Relaxed structures: WMoTe4

Biaxial strain was applied to WMoTe4 in the (0001) plane. Positive strain is tensile. The atoms and the rest of the lattice relaxed, so that the only stress is the imposed one.

WMoTe4 (P-3m1), -1% biaxial strain in the (0001) plane, relaxed in rev-vdW-DF2 (VASP):
{"group": "P-3m1", "cell": {"a": 3.499, "c": 28.317}, "sites": [["Mo", "2d", "1/3", "2/3", 0.1248], ["Te", "2d", "1/3", "2/3", 0.3099], ["Te", "2d", "1/3", "2/3", 0.4397], ["Te", "2d", "1/3", "2/3", 0.8106], ["Te", "2d", "1/3", "2/3", 0.9398], ["W", "2d", "1/3", "2/3", 0.6252]]}

WMoTe4 (P-3m1), +1% biaxial strain in the (0001) plane, relaxed in rev-vdW-DF2 (VASP):
{"group": "P-3m1", "cell": {"a": 3.57, "c": 28.028}, "sites": [["Mo", "2d", "1/3", "2/3", 0.1248], ["Te", "2d", "1/3", "2/3", 0.3102], ["Te", "2d", "1/3", "2/3", 0.4393], ["Te", "2d", "1/3", "2/3", 0.8109], ["Te", "2d", "1/3", "2/3", 0.9395], ["W", "2d", "1/3", "2/3", 0.6252]]}

WMoTe4 (P-3m1), +2% biaxial strain in the (0001) plane, relaxed in rev-vdW-DF2 (VASP):
{"group": "P-3m1", "cell": {"a": 3.605, "c": 27.891}, "sites": [["Mo", "2d", "1/3", "2/3", 0.1248], ["Te", "2d", "1/3", "2/3", 0.3104], ["Te", "2d", "1/3", "2/3", 0.4391], ["Te", "2d", "1/3", "2/3", 0.8111], ["Te", "2d", "1/3", "2/3", 0.9394], ["W", "2d", "1/3", "2/3", 0.6252]]}

WMoTe4 (P-3m1), +2% biaxial strain in the (0001) plane, other dimensions held, relaxed in rev-vdW-DF2 (VASP):
{"group": "P-3m1", "cell": {"a": 3.605, "c": 28.176}, "sites": [["Mo", "2d", "1/3", "2/3", 0.1247], ["Te", "2d", "1/3", "2/3", 0.3109], ["Te", "2d", "1/3", "2/3", 0.4385], ["Te", "2d", "1/3", "2/3", 0.8117], ["Te", "2d", "1/3", "2/3", 0.9388], ["W", "2d", "1/3", "2/3", 0.6253]]}
